MgInAlS4 (I-4)

This crystal was built from MgInAlSe4 (I-4) by replacing Se by S.

How was it computed?
Our DFT code relaxed the cell in r2SCAN, with our DFT code's soft PAW datasets, plane waves to 500 eV, Gaussian smearing of 0.02 eV. That geometry also served for the hybrid HSE06 (our DFT code). A copy was also relaxed with PBEsol (our DFT code).

Computing times, on virtual CPUs of a shared AMD EPYC server
Method | k-points | One run
r2SCAN (our DFT code) | 6×6×6 | 40 s on 1 CPU
PBEsol (our DFT code) | 6×6×6 | 27 s on 1 CPU
r2SCAN+D4 (our DFT code) | 6×6×6 | 24 s on 1 CPU
HLE17 (VASP) | 6×6×6 | not given
HSE03 (our DFT code) | 4×4×4 | 62 s on 1 CPU
HSE06 (our DFT code) | 4×4×4 | 66 s on 1 CPU
HSE06+BSE (VASP) | 7×7×7 | not given
One run is the wall time to compute the 7-atom cell from scratch, at fixed geometry with those k-points, plus any analysis of its bands, orbitals and charges, which differs between methods. The time of a method with +BSE in its name includes its semilocal bands and screening, but not the run whose gap it borrows.

The formation energy's elemental references include the S8 molecule.

Where are the atoms?
The crystal is tetragonal (I-4). Its primitive cell in POSCAR format:
MgInAlS4
1.0
-1.6346 6.3442 0
-6.551 -0.0775 0
4.0928 -3.1334 4.0438
Mg Al S In
1 1 4 1
Direct
0 0 0
0.25 0.75 0.5
0.8998 0.3969 0.023
0.6031 0.6261 0.5029
0.3739 0.8767 0.977
0.1233 0.1002 0.4971
0.5 0.5 0

What does the calculation predict?
Band gap (eV): r2SCAN gives 2.99, HSE06 gives 3.57, PBEsol gives 2.43
Formation energy (eV/atom): r2SCAN gives −1.231, PBEsol gives −1.013
Volume per atom (Å³): r2SCAN gives 24.08, PBEsol gives 23.52
Mean static permittivity: r2SCAN gives 7.4, PBEsol gives 8.1
Bulk modulus (GPa): PBEsol gives 35
Harmonic-mean electron mass (m_e): r2SCAN gives 0.316, PBEsol gives 0.278

In r2SCAN the gap is indirect; the valence edge is mainly S p; the conduction edge is mainly In s, S s, S p and Mg s. HLE17 in the program VASP disagrees on the harmonic-mean electron mass, giving 0.407 m_e. Excitons were added by the Bethe-Salpeter equation (HSE06+BSE, in VASP), on r2SCAN bands moved rigidly to the gap of HSE06. The equation's k-mesh and limited bands can put its refractive index 5% off, or 10% near the absorption edge. HSE06's gap is often 1 to 3 eV too narrow in a wide-gap crystal, and about 1 eV in a thin film, which puts the excitons too low by as much, and an index up to 15% too high. In HSE06+BSE, the mean refractive index at 589 nm is 2.36.

What is known of its stability?
At 0 K, r2SCAN finds no imaginary vibration at the zone centre.